Relaxed structures: RbBa4Sb3O

Biaxial strain was applied to RbBa4Sb3O in the (001) plane. Positive strain is tensile. Indices refer to the conventional cell of the ordered crystal (I4/mcm). The atoms and the rest of the lattice relaxed, so that the only stress is the imposed one.

RbBa4Sb3O (I4/mcm), -2% biaxial strain in the (001) plane, relaxed in PBE (VASP):
{"group": "I4/mcm", "cell": {"a": 8.873, "c": 16.865}, "sites": [["Ba", "16l", 0.1573, 0.3427, 0.1546], ["O", "4b", 0, 0.5, 0.25], ["Rb", "4c", 0, 0, 0], ["Sb", "4a", 0, 0, 0.25], ["Sb", "8h", 0.1152, 0.3849, 0.5]]}

RbBa4Sb3O (I4/mcm), -1% biaxial strain in the (001) plane, relaxed in PBE (VASP):
{"group": "I4/mcm", "cell": {"a": 8.963, "c": 16.76}, "sites": [["Ba", "16l", 0.1565, 0.3435, 0.1547], ["O", "4b", 0, 0.5, 0.25], ["Rb", "4c", 0, 0, 0], ["Sb", "4a", 0, 0, 0.25], ["Sb", "8h", 0.1145, 0.3855, 0.5]]}

RbBa4Sb3O (I4/mcm), +1% biaxial strain in the (001) plane, relaxed in PBE (VASP):
{"group": "I4/mcm", "cell": {"a": 9.144, "c": 16.559}, "sites": [["Ba", "16l", 0.1547, 0.3453, 0.155], ["O", "4b", 0, 0.5, 0.25], ["Rb", "4c", 0, 0, 0], ["Sb", "4a", 0, 0, 0.25], ["Sb", "8h", 0.113, 0.387, 0.5]]}

RbBa4Sb3O (I4/mcm), +2% biaxial strain in the (001) plane, relaxed in PBE (VASP):
{"group": "I4/mcm", "cell": {"a": 9.235, "c": 16.463}, "sites": [["Ba", "16l", 0.1538, 0.3462, 0.1551], ["O", "4b", 0, 0.5, 0.25], ["Rb", "4c", 0, 0, 0], ["Sb", "4a", 0, 0, 0.25], ["Sb", "8h", 0.1123, 0.3877, 0.5]]}

RbBa4Sb3O (I4/mcm), +2% biaxial strain in the (001) plane, other dimensions held, relaxed in PBE (VASP):
{"group": "I4/mcm", "cell": {"a": 9.235, "c": 16.658}, "sites": [["Ba", "16l", 0.1532, 0.3468, 0.1551], ["O", "4b", 0, 0.5, 0.25], ["Rb", "4c", 0, 0, 0], ["Sb", "4a", 0, 0, 0.25], ["Sb", "8h", 0.1123, 0.3877, 0.5]]}
